Relaxed structures: SnSi4Ge5

Biaxial strain was applied to SnSi4Ge5 in the (11-20) plane. Positive strain is tensile. Indices refer to the conventional cell of the ordered crystal (R3m). The atoms and the rest of the lattice relaxed, so that the only stress is the imposed one.

SnSi4Ge5 (R3m), relaxed in PBE (VASP):
{"group": "R3m", "cell": {"a": 4.041, "c": 49.745}, "sites": [["Ge", "3a", 0, 0, 0.5522], ["Ge", "3a", 0, 0, 0.6024], ["Ge", "3a", 0, 0, 0.7458], ["Ge", "3a", 0, 0, 0.7956], ["Ge", "3a", 0, 0, 0.9526], ["Si", "3a", 0, 0, 0.0014], ["Si", "3a", 0, 0, 0.2033], ["Si", "3a", 0, 0, 0.3492], ["Si", "3a", 0, 0, 0.3969], ["Sn", "3a", 0, 0, 0.1507]]}

SnSi4Ge5 (R3m), -2% biaxial strain in the (11-20) plane, relaxed in PBE (VASP):
{"group": "Cm", "cell": {"a": 6.86, "b": 4.088, "c": 16.41, "beta": 98.01}, "sites": [["Ge", "2a", 0.0467, 0, 0.1426], ["Ge", "2a", 0.2071, 0, 0.6134], ["Ge", "2a", 0.2514, 0, 0.7636], ["Ge", "2a", 0.3998, 0, 0.1922], ["Ge", "2a", 0.4473, 0, 0.3434], ["Si", "2a", 0.1029, 0.5, 0.8091], ["Si", "2a", 0.1495, 0.5, 0.9531], ["Si", "2a", 0.2987, 0.5, 0.3895], ["Si", "2a", 0.4997, 0.5, 0.9951], ["Sn", "2a", 0.3469, 0.5, 0.548]]}

SnSi4Ge5 (R3m), -1% biaxial strain in the (11-20) plane, relaxed in PBE (VASP):
{"group": "Cm", "cell": {"a": 6.93, "b": 4.064, "c": 16.578, "beta": 98.01}, "sites": [["Ge", "2a", 0.047, 0, 0.1425], ["Ge", "2a", 0.2058, 0, 0.6132], ["Ge", "2a", 0.2529, 0, 0.763], ["Ge", "2a", 0.3985, 0, 0.1926], ["Ge", "2a", 0.4475, 0, 0.3434], ["Si", "2a", 0.1029, 0.5, 0.8092], ["Si", "2a", 0.1502, 0.5, 0.9526], ["Si", "2a", 0.2976, 0.5, 0.3899], ["Si", "2a", 0.4991, 0.5, 0.9955], ["Sn", "2a", 0.3484, 0.5, 0.5481]]}

SnSi4Ge5 (R3m), +1% biaxial strain in the (11-20) plane, relaxed in PBE (VASP):
{"group": "Cm", "cell": {"a": 7.07, "b": 4.021, "c": 16.913, "beta": 98.01}, "sites": [["Ge", "2a", 0.0478, 0, 0.142], ["Ge", "2a", 0.2034, 0, 0.6135], ["Ge", "2a", 0.2552, 0, 0.7626], ["Ge", "2a", 0.3968, 0, 0.1929], ["Ge", "2a", 0.448, 0, 0.3431], ["Si", "2a", 0.1031, 0.5, 0.8096], ["Si", "2a", 0.151, 0.5, 0.952], ["Si", "2a", 0.296, 0.5, 0.3904], ["Si", "2a", 0.4981, 0.5, 0.9959], ["Sn", "2a", 0.3505, 0.5, 0.5479]]}

SnSi4Ge5 (R3m), +2% biaxial strain in the (11-20) plane, relaxed in PBE (VASP):
{"group": "Cm", "cell": {"a": 7.14, "b": 4.0, "c": 17.08, "beta": 98.01}, "sites": [["Ge", "2a", 0.0482, 0, 0.1418], ["Ge", "2a", 0.2022, 0, 0.6138], ["Ge", "2a", 0.2559, 0, 0.7626], ["Ge", "2a", 0.3962, 0, 0.193], ["Ge", "2a", 0.4485, 0, 0.3429], ["Si", "2a", 0.1029, 0.5, 0.81], ["Si", "2a", 0.1512, 0.5, 0.9518], ["Si", "2a", 0.2955, 0.5, 0.3905], ["Si", "2a", 0.4977, 0.5, 0.9961], ["Sn", "2a", 0.3517, 0.5, 0.5476]]}

SnSi4Ge5 (R3m), +2% biaxial strain in the (11-20) plane, other dimensions held, relaxed in PBE (VASP):
{"group": "Cm", "cell": {"a": 7.14, "b": 4.041, "c": 17.08, "beta": 98.01}, "sites": [["Ge", "2a", 0.048, 0, 0.1419], ["Ge", "2a", 0.2029, 0, 0.6135], ["Ge", "2a", 0.2552, 0, 0.7625], ["Ge", "2a", 0.3968, 0, 0.1929], ["Ge", "2a", 0.4483, 0, 0.3431], ["Si", "2a", 0.1029, 0.5, 0.8098], ["Si", "2a", 0.151, 0.5, 0.9518], ["Si", "2a", 0.2961, 0.5, 0.3905], ["Si", "2a", 0.498, 0.5, 0.996], ["Sn", "2a", 0.3508, 0.5, 0.548]]}
